Computed properties of TiZrTa2Ge2 (I4mm)

TiZrTa2Ge2 was derived from HfZrTa2Ge2 (I4mm) by replacing Hf by Ti.

The geometry is from r2SCAN (VASP, 500 eV cutoff) under symmetry constraints. Single-point runs followed with vdW-DF2 (VASP). Values from PBEsol (GPAW) and the machine-learned potential PET-MAD-S 1.6 follow a separate relaxation.

Computing times, on virtual CPUs of a shared AMD EPYC server
Method | k-points | One run
r2SCAN (VASP) | 10×10×10 | not given
r2SCAN (GPAW) | 10×10×10 | 7.5 min on 8 CPUs
PBEsol (GPAW) | 10×10×10 | 3.7 min on 4 CPUs
vdW-DF2 (VASP) | 10×10×10 | not given
PET-MAD-S 1.6 | n/a | under 1 s on 1 CPU
One run is the wall time to compute the 6-atom cell from scratch, at fixed geometry with those k-points, plus any analysis of its bands, orbitals and charges, which differs between methods.

vdW-DF2 is the second nonlocal van der Waals functional, made for molecules. The density of states is a broadened average over interpolated bands, and can be 20% or more from the value at the Fermi level itself.

Tetragonal, I4mm (No. 107), with a = 3.838 Å, c = 14.593 Å
Ge 2a (0, 0, 0.4611), 2a (0, 0, 0.1855)
Zr 2a (0, 0, 0.6464)
Ti 2a (0, 0, 0.9969)
Ta 4b (0, 1/2, 0.3250)

Property | Method and value
Formation energy (eV/atom) | r2SCAN gives −0.602, PBEsol gives −0.593, PET-MAD-S 1.6 gives −0.605
Volume per atom (Å³) | r2SCAN gives 17.91, PBEsol gives 17.51, PET-MAD-S 1.6 gives 17.92
Density of states within 0.4 eV of E_F (states/eV per atom) | r2SCAN gives 0.51, PBEsol gives 0.55, vdW-DF2 gives 0.58

It has no band gap in r2SCAN, and the states at the Fermi level are mainly Ta d and Ti d.

At 0 K, PET-MAD-S 1.6 finds almost no stiffness against one strain.